Relaxed structures: Ti3Sn

In Ti3Sn, one Sn atom in 8 was replaced by Be or Ca. All runs used one cell of 32 atoms, in which the atoms and the lattice relaxed.

Be substituting for Sn in Ti3Sn (Pm-3m), 1 in 8, relaxed in r2SCAN (our DFT code):
{"group": "Pm-3m", "cell": {"a": 8.25}, "sites": [["Be", "1a", 0, 0, 0], ["Sn", "1b", 0.5, 0.5, 0.5], ["Sn", "3c", 0, 0.5, 0.5], ["Sn", "3d", 0, 0, 0.5], ["Ti", "12i", 0, 0.2419, 0.2419], ["Ti", "12j", 0.2484, 0.2484, 0.5]]}

Be substituting for Sn in Ti3Sn (Pm-3m), 1 in 8, relaxed in PBEsol (VASP):
{"group": "Pm-3m", "cell": {"a": 8.159}, "sites": [["Be", "1a", 0, 0, 0], ["Sn", "1b", 0.5, 0.5, 0.5], ["Sn", "3c", 0, 0.5, 0.5], ["Sn", "3d", 0, 0, 0.5], ["Ti", "12i", 0, 0.2401, 0.2401], ["Ti", "12j", 0.2473, 0.2473, 0.5]]}

Be substituting for Sn in Ti3Sn (Pm-3m), 1 in 8, relaxed in LDA (our DFT code):
{"group": "Pm-3m", "cell": {"a": 8.07}, "sites": [["Be", "1a", 0, 0, 0], ["Sn", "1b", 0.5, 0.5, 0.5], ["Sn", "3c", 0, 0.5, 0.5], ["Sn", "3d", 0, 0, 0.5], ["Ti", "12i", 0, 0.2394, 0.2394], ["Ti", "12j", 0.247, 0.247, 0.5]]}

Be substituting for Sn in Ti3Sn (Pm-3m), 1 in 8, relaxed in r2SCAN+SOC (our DFT code):
{"group": "Pm-3m", "cell": {"a": 8.248}, "sites": [["Be", "1a", 0, 0, 0], ["Sn", "1b", 0.5, 0.5, 0.5], ["Sn", "3c", 0, 0.5, 0.5], ["Sn", "3d", 0, 0, 0.5], ["Ti", "12i", 0, 0.2417, 0.2417], ["Ti", "12j", 0.2481, 0.2481, 0.5]]}

Be substituting for Sn in Ti3Sn (Pm-3m), 1 in 8, relaxed in HSE06 (our DFT code):
{"group": "Pm-3m", "cell": {"a": 8.237}, "sites": [["Be", "1a", 0, 0, 0], ["Sn", "1b", 0.5, 0.5, 0.5], ["Sn", "3c", 0, 0.5, 0.5], ["Sn", "3d", 0, 0, 0.5], ["Ti", "12i", 0, 0.2438, 0.2438], ["Ti", "12j", 0.2493, 0.2493, 0.5]]}

Ca substituting for Sn in Ti3Sn (Pm-3m), 1 in 8, relaxed in r2SCAN (our DFT code):
{"group": "Pm-3m", "cell": {"a": 8.347}, "sites": [["Ca", "1a", 0, 0, 0], ["Sn", "1b", 0.5, 0.5, 0.5], ["Sn", "3c", 0, 0.5, 0.5], ["Sn", "3d", 0, 0, 0.5], ["Ti", "12i", 0, 0.2567, 0.2567], ["Ti", "12j", 0.2515, 0.2515, 0.5]]}

Ca substituting for Sn in Ti3Sn (Pm-3m), 1 in 8, relaxed in PBEsol (VASP):
{"group": "Pm-3m", "cell": {"a": 8.253}, "sites": [["Ca", "1a", 0, 0, 0], ["Sn", "1b", 0.5, 0.5, 0.5], ["Sn", "3c", 0, 0.5, 0.5], ["Sn", "3d", 0, 0, 0.5], ["Ti", "12i", 0, 0.257, 0.257], ["Ti", "12j", 0.2516, 0.2516, 0.5]]}

Ca substituting for Sn in Ti3Sn (Pm-3m), 1 in 8, relaxed in LDA (our DFT code):
{"group": "Pm-3m", "cell": {"a": 8.161}, "sites": [["Ca", "1a", 0, 0, 0], ["Sn", "1b", 0.5, 0.5, 0.5], ["Sn", "3c", 0, 0.5, 0.5], ["Sn", "3d", 0, 0, 0.5], ["Ti", "12i", 0, 0.2568, 0.2568], ["Ti", "12j", 0.2512, 0.2512, 0.5]]}

Ca substituting for Sn in Ti3Sn (Pm-3m), 1 in 8, relaxed in r2SCAN+SOC (our DFT code):
{"group": "Pm-3m", "cell": {"a": 8.345}, "sites": [["Ca", "1a", 0, 0, 0], ["Sn", "1b", 0.5, 0.5, 0.5], ["Sn", "3c", 0, 0.5, 0.5], ["Sn", "3d", 0, 0, 0.5], ["Ti", "12i", 0, 0.2567, 0.2567], ["Ti", "12j", 0.2514, 0.2514, 0.5]]}

Ca substituting for Sn in Ti3Sn (Pm-3m), 1 in 8, relaxed in HSE06 (our DFT code):
{"group": "Pm-3m", "cell": {"a": 8.328}, "sites": [["Ca", "1a", 0, 0, 0], ["Sn", "1b", 0.5, 0.5, 0.5], ["Sn", "3c", 0, 0.5, 0.5], ["Sn", "3d", 0, 0, 0.5], ["Ti", "12i", 0, 0.2564, 0.2564], ["Ti", "12j", 0.2509, 0.2509, 0.5]]}
